Relaxed structures: InGa4Sb5

Hydrostatic pressure was applied to InGa4Sb5. The atoms and the lattice relaxed at each pressure.

InGa4Sb5 (R3m), relaxed in vdW-DF2 (VASP):
{"group": "R3m", "cell": {"a": 4.607, "c": 56.255}, "sites": [["Ga", "3a", 0, 0, 0.1999], ["Ga", "3a", 0, 0, 0.4027], ["Ga", "3a", 0, 0, 0.5984], ["Ga", "3a", 0, 0, 0.8014], ["In", "3a", 0, 0, 0], ["Sb", "3a", 0, 0, 0.1505], ["Sb", "3a", 0, 0, 0.3534], ["Sb", "3a", 0, 0, 0.549], ["Sb", "3a", 0, 0, 0.7519], ["Sb", "3a", 0, 0, 0.9476]]}

InGa4Sb5 (R3m), relaxed in HSE06 (our DFT code):
{"group": "R3m", "cell": {"a": 4.397, "c": 53.998}, "sites": [["Ga", "3a", 0, 0, 0.1988], ["Ga", "3a", 0, 0, 0.4016], ["Ga", "3a", 0, 0, 0.5974], ["Ga", "3a", 0, 0, 0.8002], ["In", "3a", 0, 0, 0.9999], ["Sb", "3a", 0, 0, 0.0522], ["Sb", "3a", 0, 0, 0.2482], ["Sb", "3a", 0, 0, 0.4509], ["Sb", "3a", 0, 0, 0.6465], ["Sb", "3a", 0, 0, 0.8495]]}

InGa4Sb5 (R3m), relaxed in HSE12s (our DFT code):
{"group": "R3m", "cell": {"a": 4.394, "c": 53.962}, "sites": [["Ga", "3a", 0, 0, 0.1989], ["Ga", "3a", 0, 0, 0.4015], ["Ga", "3a", 0, 0, 0.5974], ["Ga", "3a", 0, 0, 0.8002], ["In", "3a", 0, 0, 0.9999], ["Sb", "3a", 0, 0, 0.0522], ["Sb", "3a", 0, 0, 0.2482], ["Sb", "3a", 0, 0, 0.4509], ["Sb", "3a", 0, 0, 0.6466], ["Sb", "3a", 0, 0, 0.8495]]}

InGa4Sb5 (R3m), at 1.5 GPa, relaxed in r2SCAN (our DFT code):
{"group": "R3m", "cell": {"a": 4.354, "c": 53.464}, "sites": [["Ga", "3a", 0, 0, 0.1998], ["Ga", "3a", 0, 0, 0.4027], ["Ga", "3a", 0, 0, 0.5983], ["Ga", "3a", 0, 0, 0.8012], ["In", "3a", 0, 0, 0], ["Sb", "3a", 0, 0, 0.1505], ["Sb", "3a", 0, 0, 0.3537], ["Sb", "3a", 0, 0, 0.549], ["Sb", "3a", 0, 0, 0.7519], ["Sb", "3a", 0, 0, 0.9476]]}

InGa4Sb5 (R3m), at 1.5 GPa, relaxed in PBEsol (our DFT code):
{"group": "R3m", "cell": {"a": 4.337, "c": 53.221}, "sites": [["Ga", "3a", 0, 0, 0.1987], ["Ga", "3a", 0, 0, 0.4016], ["Ga", "3a", 0, 0, 0.5972], ["Ga", "3a", 0, 0, 0.8002], ["In", "3a", 0, 0, 0.0001], ["Sb", "3a", 0, 0, 0.0524], ["Sb", "3a", 0, 0, 0.2481], ["Sb", "3a", 0, 0, 0.451], ["Sb", "3a", 0, 0, 0.6464], ["Sb", "3a", 0, 0, 0.8495]]}

InGa4Sb5 (R3m), at 1.5 GPa, relaxed in HSE06 (our DFT code):
{"group": "R3m", "cell": {"a": 4.356, "c": 53.518}, "sites": [["Ga", "3a", 0, 0, 0.1988], ["Ga", "3a", 0, 0, 0.4016], ["Ga", "3a", 0, 0, 0.5974], ["Ga", "3a", 0, 0, 0.8002], ["In", "3a", 0, 0, 0], ["Sb", "3a", 0, 0, 0.0523], ["Sb", "3a", 0, 0, 0.2481], ["Sb", "3a", 0, 0, 0.4509], ["Sb", "3a", 0, 0, 0.6465], ["Sb", "3a", 0, 0, 0.8495]]}

InGa4Sb5 (R3m), at 1.5 GPa, relaxed in HSE12s (our DFT code):
{"group": "R3m", "cell": {"a": 4.354, "c": 53.491}, "sites": [["Ga", "3a", 0, 0, 0.1988], ["Ga", "3a", 0, 0, 0.4016], ["Ga", "3a", 0, 0, 0.5974], ["Ga", "3a", 0, 0, 0.8002], ["In", "3a", 0, 0, 0], ["Sb", "3a", 0, 0, 0.0522], ["Sb", "3a", 0, 0, 0.2481], ["Sb", "3a", 0, 0, 0.4509], ["Sb", "3a", 0, 0, 0.6465], ["Sb", "3a", 0, 0, 0.8495]]}

InGa4Sb5 (R3m), at 3 GPa, relaxed in r2SCAN (our DFT code):
{"group": "R3m", "cell": {"a": 4.318, "c": 53.046}, "sites": [["Ga", "3a", 0, 0, 0.1987], ["Ga", "3a", 0, 0, 0.4017], ["Ga", "3a", 0, 0, 0.5972], ["Ga", "3a", 0, 0, 0.8002], ["In", "3a", 0, 0, 0.0001], ["Sb", "3a", 0, 0, 0.0525], ["Sb", "3a", 0, 0, 0.248], ["Sb", "3a", 0, 0, 0.451], ["Sb", "3a", 0, 0, 0.6462], ["Sb", "3a", 0, 0, 0.8495]]}

InGa4Sb5 (R3m), at 3 GPa, relaxed in PBEsol (our DFT code):
{"group": "R3m", "cell": {"a": 4.3, "c": 52.792}, "sites": [["Ga", "3a", 0, 0, 0.1998], ["Ga", "3a", 0, 0, 0.4028], ["Ga", "3a", 0, 0, 0.5983], ["Ga", "3a", 0, 0, 0.8013], ["In", "3a", 0, 0, 0.9998], ["Sb", "3a", 0, 0, 0.1505], ["Sb", "3a", 0, 0, 0.3537], ["Sb", "3a", 0, 0, 0.549], ["Sb", "3a", 0, 0, 0.752], ["Sb", "3a", 0, 0, 0.9475]]}

InGa4Sb5 (R3m), at 3 GPa, relaxed in HSE06 (our DFT code):
{"group": "R3m", "cell": {"a": 4.32, "c": 53.096}, "sites": [["Ga", "3a", 0, 0, 0.1988], ["Ga", "3a", 0, 0, 0.4016], ["Ga", "3a", 0, 0, 0.5973], ["Ga", "3a", 0, 0, 0.8002], ["In", "3a", 0, 0, 0.0001], ["Sb", "3a", 0, 0, 0.0523], ["Sb", "3a", 0, 0, 0.2481], ["Sb", "3a", 0, 0, 0.4509], ["Sb", "3a", 0, 0, 0.6464], ["Sb", "3a", 0, 0, 0.8495]]}

InGa4Sb5 (R3m), at 3 GPa, relaxed in HSE12s (our DFT code):
{"group": "R3m", "cell": {"a": 4.319, "c": 53.076}, "sites": [["Ga", "3a", 0, 0, 0.1998], ["Ga", "3a", 0, 0, 0.4027], ["Ga", "3a", 0, 0, 0.5984], ["Ga", "3a", 0, 0, 0.8012], ["In", "3a", 0, 0, 0.9999], ["Sb", "3a", 0, 0, 0.1505], ["Sb", "3a", 0, 0, 0.3536], ["Sb", "3a", 0, 0, 0.5491], ["Sb", "3a", 0, 0, 0.7519], ["Sb", "3a", 0, 0, 0.9477]]}

InGa4Sb5 (R3m), at 4.5 GPa, relaxed in r2SCAN (our DFT code):
{"group": "R3m", "cell": {"a": 4.285, "c": 52.672}, "sites": [["Ga", "3a", 0, 0, 0.1987], ["Ga", "3a", 0, 0, 0.4017], ["Ga", "3a", 0, 0, 0.5971], ["Ga", "3a", 0, 0, 0.8002], ["In", "3a", 0, 0, 0.0002], ["Sb", "3a", 0, 0, 0.0525], ["Sb", "3a", 0, 0, 0.248], ["Sb", "3a", 0, 0, 0.451], ["Sb", "3a", 0, 0, 0.6462], ["Sb", "3a", 0, 0, 0.8495]]}

InGa4Sb5 (R3m), at 4.5 GPa, relaxed in PBEsol (our DFT code):
{"group": "R3m", "cell": {"a": 4.267, "c": 52.404}, "sites": [["Ga", "3a", 0, 0, 0.1987], ["Ga", "3a", 0, 0, 0.4017], ["Ga", "3a", 0, 0, 0.5971], ["Ga", "3a", 0, 0, 0.8002], ["In", "3a", 0, 0, 0.0003], ["Sb", "3a", 0, 0, 0.0525], ["Sb", "3a", 0, 0, 0.248], ["Sb", "3a", 0, 0, 0.451], ["Sb", "3a", 0, 0, 0.6462], ["Sb", "3a", 0, 0, 0.8495]]}

InGa4Sb5 (R3m), at 4.5 GPa, relaxed in HSE06 (our DFT code):
{"group": "R3m", "cell": {"a": 4.288, "c": 52.719}, "sites": [["Ga", "3a", 0, 0, 0.1988], ["Ga", "3a", 0, 0, 0.4016], ["Ga", "3a", 0, 0, 0.5972], ["Ga", "3a", 0, 0, 0.8002], ["In", "3a", 0, 0, 0.0002], ["Sb", "3a", 0, 0, 0.0524], ["Sb", "3a", 0, 0, 0.2481], ["Sb", "3a", 0, 0, 0.4509], ["Sb", "3a", 0, 0, 0.6463], ["Sb", "3a", 0, 0, 0.8495]]}

InGa4Sb5 (R3m), at 4.5 GPa, relaxed in HSE12s (our DFT code):
{"group": "R3m", "cell": {"a": 4.287, "c": 52.705}, "sites": [["Ga", "3a", 0, 0, 0.1988], ["Ga", "3a", 0, 0, 0.4016], ["Ga", "3a", 0, 0, 0.5973], ["Ga", "3a", 0, 0, 0.8002], ["In", "3a", 0, 0, 0.0002], ["Sb", "3a", 0, 0, 0.0523], ["Sb", "3a", 0, 0, 0.2481], ["Sb", "3a", 0, 0, 0.4509], ["Sb", "3a", 0, 0, 0.6463], ["Sb", "3a", 0, 0, 0.8495]]}

InGa4Sb5 (R3m), at 6 GPa, relaxed in r2SCAN (our DFT code):
{"group": "R3m", "cell": {"a": 4.256, "c": 52.333}, "sites": [["Ga", "3a", 0, 0, 0.1987], ["Ga", "3a", 0, 0, 0.4018], ["Ga", "3a", 0, 0, 0.5971], ["Ga", "3a", 0, 0, 0.8002], ["In", "3a", 0, 0, 0.0003], ["Sb", "3a", 0, 0, 0.0525], ["Sb", "3a", 0, 0, 0.248], ["Sb", "3a", 0, 0, 0.451], ["Sb", "3a", 0, 0, 0.6461], ["Sb", "3a", 0, 0, 0.8495]]}

InGa4Sb5 (R3m), at 6 GPa, relaxed in PBEsol (our DFT code):
{"group": "R3m", "cell": {"a": 4.237, "c": 52.062}, "sites": [["Ga", "3a", 0, 0, 0.1987], ["Ga", "3a", 0, 0, 0.4017], ["Ga", "3a", 0, 0, 0.5971], ["Ga", "3a", 0, 0, 0.8002], ["In", "3a", 0, 0, 0.0004], ["Sb", "3a", 0, 0, 0.0526], ["Sb", "3a", 0, 0, 0.248], ["Sb", "3a", 0, 0, 0.451], ["Sb", "3a", 0, 0, 0.6461], ["Sb", "3a", 0, 0, 0.8495]]}

InGa4Sb5 (R3m), at 6 GPa, relaxed in vdW-DF2 (VASP):
{"group": "R3m", "cell": {"a": 4.399, "c": 53.869}, "sites": [["Ga", "3a", 0, 0, 0.1985], ["Ga", "3a", 0, 0, 0.4017], ["Ga", "3a", 0, 0, 0.597], ["Ga", "3a", 0, 0, 0.8001], ["In", "3a", 0, 0, 0.0003], ["Sb", "3a", 0, 0, 0.0526], ["Sb", "3a", 0, 0, 0.248], ["Sb", "3a", 0, 0, 0.4511], ["Sb", "3a", 0, 0, 0.6463], ["Sb", "3a", 0, 0, 0.8495]]}

InGa4Sb5 (R3m), at 6 GPa, relaxed in HSE06 (our DFT code):
{"group": "R3m", "cell": {"a": 4.258, "c": 52.379}, "sites": [["Ga", "3a", 0, 0, 0.1987], ["Ga", "3a", 0, 0, 0.4017], ["Ga", "3a", 0, 0, 0.5972], ["Ga", "3a", 0, 0, 0.8002], ["In", "3a", 0, 0, 0.0003], ["Sb", "3a", 0, 0, 0.0524], ["Sb", "3a", 0, 0, 0.248], ["Sb", "3a", 0, 0, 0.451], ["Sb", "3a", 0, 0, 0.6462], ["Sb", "3a", 0, 0, 0.8495]]}

InGa4Sb5 (R3m), at 6 GPa, relaxed in HSE12s (our DFT code):
{"group": "R3m", "cell": {"a": 4.258, "c": 52.369}, "sites": [["Ga", "3a", 0, 0, 0.1987], ["Ga", "3a", 0, 0, 0.4016], ["Ga", "3a", 0, 0, 0.5972], ["Ga", "3a", 0, 0, 0.8002], ["In", "3a", 0, 0, 0.0002], ["Sb", "3a", 0, 0, 0.0524], ["Sb", "3a", 0, 0, 0.248], ["Sb", "3a", 0, 0, 0.451], ["Sb", "3a", 0, 0, 0.6463], ["Sb", "3a", 0, 0, 0.8495]]}
